Relaxed structures: PtAgCuAl9

One point defect at a time was put into PtAgCuAl9: Pt-on-Cu antisite; Al-on-Pt antisite; C interstitial. The perfect cell has 48 atoms. Its lattice was held, and the atoms relaxed.

PtAgCuAl9 (P4mm), relaxed in r2SCAN:
{"group": "P4mm", "cell": {"a": 2.814, "c": 23.303}, "sites": [["Ag", "1a", 0, 0, 0.9987], ["Al", "1a", 0, 0, 0.1735], ["Al", "1a", 0, 0, 0.5022], ["Al", "1a", 0, 0, 0.8243], ["Al", "1b", 0.5, 0.5, 0.0858], ["Al", "1b", 0.5, 0.5, 0.2613], ["Al", "1b", 0.5, 0.5, 0.4141], ["Al", "1b", 0.5, 0.5, 0.5919], ["Al", "1b", 0.5, 0.5, 0.7352], ["Al", "1b", 0.5, 0.5, 0.9118], ["Cu", "1a", 0, 0, 0.6639], ["Pt", "1a", 0, 0, 0.3374]]}

PtAgCuAl9 (P4mm), relaxed in PBEsol:
{"group": "P4mm", "cell": {"a": 2.821, "c": 23.226}, "sites": [["Ag", "1a", 0, 0, 0.9987], ["Al", "1a", 0, 0, 0.1729], ["Al", "1a", 0, 0, 0.5022], ["Al", "1a", 0, 0, 0.825], ["Al", "1b", 0.5, 0.5, 0.0844], ["Al", "1b", 0.5, 0.5, 0.2612], ["Al", "1b", 0.5, 0.5, 0.4136], ["Al", "1b", 0.5, 0.5, 0.5925], ["Al", "1b", 0.5, 0.5, 0.735], ["Al", "1b", 0.5, 0.5, 0.9134], ["Cu", "1a", 0, 0, 0.664], ["Pt", "1a", 0, 0, 0.3371]]}

A neutral Pt-on-Cu antisite in PtAgCuAl9 (P4mm), 48-atom cell, relaxed in r2SCAN:
{"group": "I4mm", "cell": {"a": 5.627, "c": 46.606}, "sites": [["Ag", "2a", 0, 0, 0.0001], ["Ag", "2a", 0, 0, 0.5006], ["Ag", "4b", 0, 0.5, 0.0004], ["Al", "2a", 0, 0, 0.0874], ["Al", "2a", 0, 0, 0.2493], ["Al", "2a", 0, 0, 0.4132], ["Al", "2a", 0, 0, 0.5869], ["Al", "2a", 0, 0, 0.7497], ["Al", "2a", 0, 0, 0.9133], ["Al", "4b", 0, 0.5, 0.0877], ["Al", "4b", 0, 0.5, 0.249], ["Al", "4b", 0, 0.5, 0.4133], ["Al", "8c", 0.2477, 0.2477, 0.6319], ["Al", "8c", 0.248, 0.248, 0.7048], ["Al", "8c", 0.2492, 0.2492, 0.0437], ["Al", "8c", 0.2496, 0.2496, 0.2932], ["Al", "8c", 0.2497, 0.2497, 0.457], ["Al", "8c", 0.2498, 0.2498, 0.8695], ["Cu", "2a", 0, 0, 0.6683], ["Cu", "4b", 0, 0.5, 0.1682], ["Pt", "2a", 0, 0, 0.1679], ["Pt", "2a", 0, 0, 0.3316], ["Pt", "2a", 0, 0, 0.8312], ["Pt", "4b", 0, 0.5, 0.3316]]}

A neutral Pt-on-Cu antisite in PtAgCuAl9 (P4mm), 48-atom cell, relaxed in PBEsol:
{"group": "I4mm", "cell": {"a": 5.642, "c": 46.452}, "sites": [["Ag", "2a", 0, 0, 0.0001], ["Ag", "2a", 0, 0, 0.5006], ["Ag", "4b", 0, 0.5, 0.0004], ["Al", "2a", 0, 0, 0.0872], ["Al", "2a", 0, 0, 0.2492], ["Al", "2a", 0, 0, 0.4136], ["Al", "2a", 0, 0, 0.5864], ["Al", "2a", 0, 0, 0.7497], ["Al", "2a", 0, 0, 0.9136], ["Al", "4b", 0, 0.5, 0.0874], ["Al", "4b", 0, 0.5, 0.249], ["Al", "4b", 0, 0.5, 0.4136], ["Al", "8c", 0.2474, 0.2474, 0.6319], ["Al", "8c", 0.248, 0.248, 0.7044], ["Al", "8c", 0.2492, 0.2492, 0.043], ["Al", "8c", 0.2495, 0.2495, 0.2936], ["Al", "8c", 0.2497, 0.2497, 0.4577], ["Al", "8c", 0.2497, 0.2497, 0.8696], ["Cu", "2a", 0, 0, 0.6681], ["Cu", "4b", 0, 0.5, 0.168], ["Pt", "2a", 0, 0, 0.1677], ["Pt", "2a", 0, 0, 0.3318], ["Pt", "2a", 0, 0, 0.8314], ["Pt", "4b", 0, 0.5, 0.3318]]}

A neutral Al-on-Pt antisite in PtAgCuAl9 (P4mm), 48-atom cell, relaxed in r2SCAN:
{"group": "I4mm", "cell": {"a": 5.627, "c": 46.606}, "sites": [["Ag", "2a", 0, 0, 0.0009], ["Ag", "2a", 0, 0, 0.5005], ["Ag", "4b", 0, 0.5, 0.0013], ["Al", "2a", 0, 0, 0.0879], ["Al", "2a", 0, 0, 0.2488], ["Al", "2a", 0, 0, 0.3309], ["Al", "2a", 0, 0, 0.4133], ["Al", "2a", 0, 0, 0.5879], ["Al", "2a", 0, 0, 0.7479], ["Al", "2a", 0, 0, 0.914], ["Al", "4b", 0, 0.5, 0.088], ["Al", "4b", 0, 0.5, 0.2475], ["Al", "4b", 0, 0.5, 0.4146], ["Al", "8c", 0.2474, 0.2474, 0.8702], ["Al", "8c", 0.2474, 0.2474, 0.7918], ["Al", "8c", 0.2497, 0.2497, 0.9578], ["Al", "8c", 0.2499, 0.2499, 0.5443], ["Al", "8c", 0.2499, 0.2499, 0.1324], ["Al", "8c", 0.25, 0.25, 0.2034], ["Cu", "2a", 0, 0, 0.1679], ["Cu", "2a", 0, 0, 0.6678], ["Cu", "4b", 0, 0.5, 0.1678], ["Pt", "2a", 0, 0, 0.8311], ["Pt", "4b", 0, 0.5, 0.3315]]}

A neutral Al-on-Pt antisite in PtAgCuAl9 (P4mm), 48-atom cell, relaxed in PBEsol:
{"group": "I4mm", "cell": {"a": 5.642, "c": 46.452}, "sites": [["Ag", "2a", 0, 0, 0.0008], ["Ag", "2a", 0, 0, 0.5004], ["Ag", "4b", 0, 0.5, 0.0013], ["Al", "2a", 0, 0, 0.0874], ["Al", "2a", 0, 0, 0.2488], ["Al", "2a", 0, 0, 0.3311], ["Al", "2a", 0, 0, 0.4137], ["Al", "2a", 0, 0, 0.5876], ["Al", "2a", 0, 0, 0.7479], ["Al", "2a", 0, 0, 0.9144], ["Al", "4b", 0, 0.5, 0.0876], ["Al", "4b", 0, 0.5, 0.2475], ["Al", "4b", 0, 0.5, 0.415], ["Al", "8c", 0.247, 0.247, 0.7921], ["Al", "8c", 0.2471, 0.2471, 0.8703], ["Al", "8c", 0.2496, 0.2496, 0.9585], ["Al", "8c", 0.2498, 0.2498, 0.5435], ["Al", "8c", 0.2499, 0.2499, 0.1324], ["Al", "8c", 0.25, 0.25, 0.7031], ["Cu", "2a", 0, 0, 0.1678], ["Cu", "2a", 0, 0, 0.6676], ["Cu", "4b", 0, 0.5, 0.1677], ["Pt", "2a", 0, 0, 0.8313], ["Pt", "4b", 0, 0.5, 0.3316]]}

A neutral C interstitial in PtAgCuAl9 (P4mm), 48-atom cell, relaxed in r2SCAN:
{"group": "I4mm", "cell": {"a": 5.627, "c": 46.606}, "sites": [["Ag", "8c", 0.2499, 0.2499, 0.2507], ["Al", "2a", 0, 0, 0.0433], ["Al", "2a", 0, 0, 0.1192], ["Al", "2a", 0, 0, 0.2068], ["Al", "2a", 0, 0, 0.2942], ["Al", "2a", 0, 0, 0.3824], ["Al", "2a", 0, 0, 0.4535], ["Al", "2a", 0, 0, 0.5438], ["Al", "2a", 0, 0, 0.6195], ["Al", "2a", 0, 0, 0.7069], ["Al", "2a", 0, 0, 0.7943], ["Al", "2a", 0, 0, 0.8831], ["Al", "2a", 0, 0, 0.9537], ["Al", "4b", 0, 0.5, 0.0437], ["Al", "4b", 0, 0.5, 0.1193], ["Al", "4b", 0, 0.5, 0.2068], ["Al", "4b", 0, 0.5, 0.2943], ["Al", "4b", 0, 0.5, 0.3828], ["Al", "4b", 0, 0.5, 0.4531], ["Al", "8c", 0.2398, 0.2398, 0.9986], ["Al", "8c", 0.2498, 0.2498, 0.3381], ["Al", "8c", 0.25, 0.25, 0.663], ["C", "2a", 0, 0, 0.4985], ["Cu", "8c", 0.2478, 0.2478, 0.4186], ["Pt", "8c", 0.2497, 0.2497, 0.5808]]}

A neutral C interstitial in PtAgCuAl9 (P4mm), 48-atom cell, relaxed in PBEsol:
{"group": "I4mm", "cell": {"a": 5.642, "c": 46.452}, "sites": [["Ag", "8c", 0.2499, 0.2499, 0.2506], ["Al", "2a", 0, 0, 0.0437], ["Al", "2a", 0, 0, 0.1192], ["Al", "2a", 0, 0, 0.2076], ["Al", "2a", 0, 0, 0.2934], ["Al", "2a", 0, 0, 0.3823], ["Al", "2a", 0, 0, 0.4532], ["Al", "2a", 0, 0, 0.5442], ["Al", "2a", 0, 0, 0.6196], ["Al", "2a", 0, 0, 0.7077], ["Al", "2a", 0, 0, 0.7934], ["Al", "2a", 0, 0, 0.8831], ["Al", "2a", 0, 0, 0.9532], ["Al", "4b", 0, 0.5, 0.0439], ["Al", "4b", 0, 0.5, 0.1193], ["Al", "4b", 0, 0.5, 0.2076], ["Al", "4b", 0, 0.5, 0.2934], ["Al", "4b", 0, 0.5, 0.3828], ["Al", "4b", 0, 0.5, 0.4529], ["Al", "8c", 0.2395, 0.2395, 0.9987], ["Al", "8c", 0.2498, 0.2498, 0.3377], ["Al", "8c", 0.25, 0.25, 0.1634], ["C", "2a", 0, 0, 0.4986], ["Cu", "8c", 0.2477, 0.2477, 0.4185], ["Pt", "8c", 0.2496, 0.2496, 0.5809]]}
